Relaxed structures: InGaAl2O6

One point defect at a time was put into InGaAl2O6: Ga-on-Al antisite; In vacancy; Al interstitial. The perfect cell has 40 atoms. Its lattice was held, and the atoms relaxed.

InGaAl2O6 (R-3), relaxed in r2SCAN+rVV10:
{"group": "R-3", "cell": {"a": 5.074, "c": 14.035}, "sites": [["Al", "6c", 0, 0, 0.31], ["Ga", "3b", 0, 0, 0.5], ["In", "3a", 0, 0, 0], ["O", "18f", 0.0238, 0.7153, 0.4078]]}

A neutral Ga-on-Al antisite in InGaAl2O6 (R-3), 40-atom cell, relaxed in r2SCAN:
{"group": "R3", "cell": {"a": 10.162, "c": 14.089}, "sites": [["Al", "3a", 0, 0, 0.6874], ["Al", "9b", 0, 0.4996, 0.3101], ["Al", "9b", 0.0017, 0.5006, 0.6903], ["Ga", "3a", 0, 0, 0.3028], ["Ga", "3a", 0, 0, 0.4979], ["Ga", "9b", 0.0045, 0.503, 0.4997], ["In", "3a", 0, 0, 0.0018], ["In", "9b", 0.1663, 0.8325, 0.3346], ["O", "9b", 0.0116, 0.1889, 0.926], ["O", "9b", 0.0119, 0.1539, 0.5923], ["O", "9b", 0.0125, 0.6917, 0.9263], ["O", "9b", 0.0243, 0.8462, 0.7408], ["O", "9b", 0.0251, 0.3447, 0.7406], ["O", "9b", 0.1549, 0.6795, 0.742], ["O", "9b", 0.1584, 0.145, 0.4094], ["O", "9b", 0.1717, 0.4802, 0.9247]]}

A neutral Ga-on-Al antisite in InGaAl2O6 (R-3), 40-atom cell, relaxed in PBEsol:
{"group": "R3", "cell": {"a": 10.177, "c": 14.152}, "sites": [["Al", "3a", 0, 0, 0.6867], ["Al", "9b", 0, 0.4996, 0.3107], ["Al", "9b", 0.0017, 0.5006, 0.6896], ["Ga", "3a", 0, 0, 0.3036], ["Ga", "3a", 0, 0, 0.4979], ["Ga", "9b", 0.0044, 0.503, 0.4997], ["In", "3a", 0, 0, 0.0018], ["In", "9b", 0.1663, 0.8325, 0.3346], ["O", "9b", 0.0116, 0.1536, 0.5923], ["O", "9b", 0.0119, 0.189, 0.9261], ["O", "9b", 0.0122, 0.6538, 0.593], ["O", "9b", 0.0244, 0.846, 0.7407], ["O", "9b", 0.0251, 0.3445, 0.7406], ["O", "9b", 0.1551, 0.6799, 0.7419], ["O", "9b", 0.1581, 0.1451, 0.4094], ["O", "9b", 0.1714, 0.4799, 0.9248]]}

A neutral Ga-on-Al antisite in InGaAl2O6 (R-3), 40-atom cell, relaxed in r2SCAN+rVV10:
{"group": "R3", "cell": {"a": 10.148, "c": 14.035}, "sites": [["Al", "3a", 0, 0, 0.6877], ["Al", "9b", 0.0001, 0.4995, 0.3097], ["Al", "9b", 0.0017, 0.5006, 0.6907], ["Ga", "3a", 0, 0, 0.3021], ["Ga", "3a", 0, 0, 0.4978], ["Ga", "9b", 0.0045, 0.5031, 0.4997], ["In", "3a", 0, 0, 0.0018], ["In", "9b", 0.1663, 0.8325, 0.3346], ["O", "9b", 0.0114, 0.1886, 0.9257], ["O", "9b", 0.0117, 0.154, 0.5919], ["O", "9b", 0.0124, 0.6915, 0.9261], ["O", "9b", 0.024, 0.8461, 0.741], ["O", "9b", 0.0248, 0.3446, 0.7409], ["O", "9b", 0.155, 0.6794, 0.7424], ["O", "9b", 0.1585, 0.1453, 0.4097], ["O", "9b", 0.1715, 0.4803, 0.9244]]}

A neutral In vacancy in InGaAl2O6 (R-3), 40-atom cell, spin-polarized, relaxed in r2SCAN:
{"group": "R-3", "cell": {"a": 10.162, "c": 14.089}, "sites": [["Al", "6c", 0, 0, 0.3096], ["Al", "18f", 0.0095, 0.5048, 0.6898], ["Ga", "3b", 0, 0, 0.5], ["Ga", "9d", 0, 0.5, 0.5], ["In", "9e", 0, 0.5, 0], ["O", "18f", 0.0124, 0.6917, 0.9267], ["O", "18f", 0.016, 0.1566, 0.5937], ["O", "18f", 0.0179, 0.2017, 0.925], ["O", "18f", 0.0207, 0.8444, 0.7437]]}

A neutral In vacancy in InGaAl2O6 (R-3), 40-atom cell, spin-polarized, relaxed in PBEsol:
{"group": "R-3", "cell": {"a": 10.177, "c": 14.152}, "sites": [["Al", "6c", 0, 0, 0.3101], ["Al", "18f", 0.0108, 0.5059, 0.6896], ["Ga", "3b", 0, 0, 0.5], ["Ga", "9d", 0, 0.5, 0.5], ["In", "9e", 0, 0.5, 0], ["O", "18f", 0.0122, 0.6543, 0.5933], ["O", "18f", 0.0165, 0.1564, 0.594], ["O", "18f", 0.0194, 0.2028, 0.9252], ["O", "18f", 0.0197, 0.8446, 0.7441]]}

A neutral In vacancy in InGaAl2O6 (R-3), 40-atom cell, spin-polarized, relaxed in r2SCAN+rVV10:
{"group": "R-3", "cell": {"a": 10.148, "c": 14.035}, "sites": [["Al", "6c", 0, 0, 0.3091], ["Al", "18f", 0.0097, 0.5048, 0.6902], ["Ga", "3b", 0, 0, 0.5], ["Ga", "9d", 0, 0.5, 0.5], ["In", "9e", 0, 0.5, 0], ["O", "18f", 0.0123, 0.6543, 0.593], ["O", "18f", 0.0162, 0.1569, 0.5935], ["O", "18f", 0.0181, 0.201, 0.925], ["O", "18f", 0.0202, 0.8441, 0.7442]]}

A neutral Al interstitial in InGaAl2O6 (R-3), 40-atom cell, relaxed in r2SCAN:
{"group": "R3", "cell": {"a": 10.162, "c": 14.089}, "sites": [["Al", "3a", 0, 0, 0.191], ["Al", "3a", 0, 0, 0.6456], ["Al", "3a", 0, 0, 0.822], ["Al", "9b", 0.004, 0.498, 0.8158], ["Al", "9b", 0.023, 0.5101, 0.2019], ["Ga", "3a", 0, 0, 0.0041], ["Ga", "9b", 0.1655, 0.3377, 0.3392], ["In", "3a", 0, 0, 0.3902], ["In", "9b", 0.0076, 0.5045, 0.4972], ["O", "9b", 0.0092, 0.1506, 0.0957], ["O", "9b", 0.0144, 0.7045, 0.434], ["O", "9b", 0.0184, 0.2257, 0.4341], ["O", "9b", 0.0193, 0.3398, 0.2495], ["O", "9b", 0.0278, 0.8358, 0.2394], ["O", "9b", 0.1433, 0.0002, 0.7386], ["O", "9b", 0.1622, 0.1323, 0.9042], ["O", "9b", 0.1689, 0.1557, 0.5848]]}

A neutral Al interstitial in InGaAl2O6 (R-3), 40-atom cell, relaxed in PBEsol:
{"group": "R3", "cell": {"a": 10.177, "c": 14.152}, "sites": [["Al", "3a", 0, 0, 0.1899], ["Al", "3a", 0, 0, 0.6449], ["Al", "3a", 0, 0, 0.8218], ["Al", "9b", 0.0032, 0.4979, 0.8169], ["Al", "9b", 0.0225, 0.5102, 0.2014], ["Ga", "3a", 0, 0, 0.0039], ["Ga", "9b", 0.1655, 0.3373, 0.3394], ["In", "3a", 0, 0, 0.3895], ["In", "9b", 0.0074, 0.5038, 0.4969], ["O", "9b", 0.0097, 0.1508, 0.0959], ["O", "9b", 0.0149, 0.7041, 0.4345], ["O", "9b", 0.0184, 0.2255, 0.434], ["O", "9b", 0.0195, 0.3398, 0.2494], ["O", "9b", 0.0268, 0.8363, 0.2403], ["O", "9b", 0.1434, 0, 0.7381], ["O", "9b", 0.1617, 0.1326, 0.9043], ["O", "9b", 0.17, 0.1555, 0.5842]]}

A neutral Al interstitial in InGaAl2O6 (R-3), 40-atom cell, relaxed in r2SCAN+rVV10:
{"group": "R3", "cell": {"a": 10.148, "c": 14.035}, "sites": [["Al", "3a", 0, 0, 0.1917], ["Al", "3a", 0, 0, 0.6452], ["Al", "3a", 0, 0, 0.8221], ["Al", "9b", 0.0038, 0.4984, 0.8154], ["Al", "9b", 0.0225, 0.5098, 0.2024], ["Ga", "3a", 0, 0, 0.0043], ["Ga", "9b", 0.1655, 0.3374, 0.3391], ["In", "3a", 0, 0, 0.3909], ["In", "9b", 0.0075, 0.5042, 0.4971], ["O", "9b", 0.0093, 0.1509, 0.0955], ["O", "9b", 0.0145, 0.7039, 0.4334], ["O", "9b", 0.0183, 0.3393, 0.2501], ["O", "9b", 0.0186, 0.2257, 0.4343], ["O", "9b", 0.0276, 0.8354, 0.2396], ["O", "9b", 0.1433, 0.0001, 0.7384], ["O", "9b", 0.162, 0.1326, 0.9046], ["O", "9b", 0.1691, 0.1554, 0.5841]]}
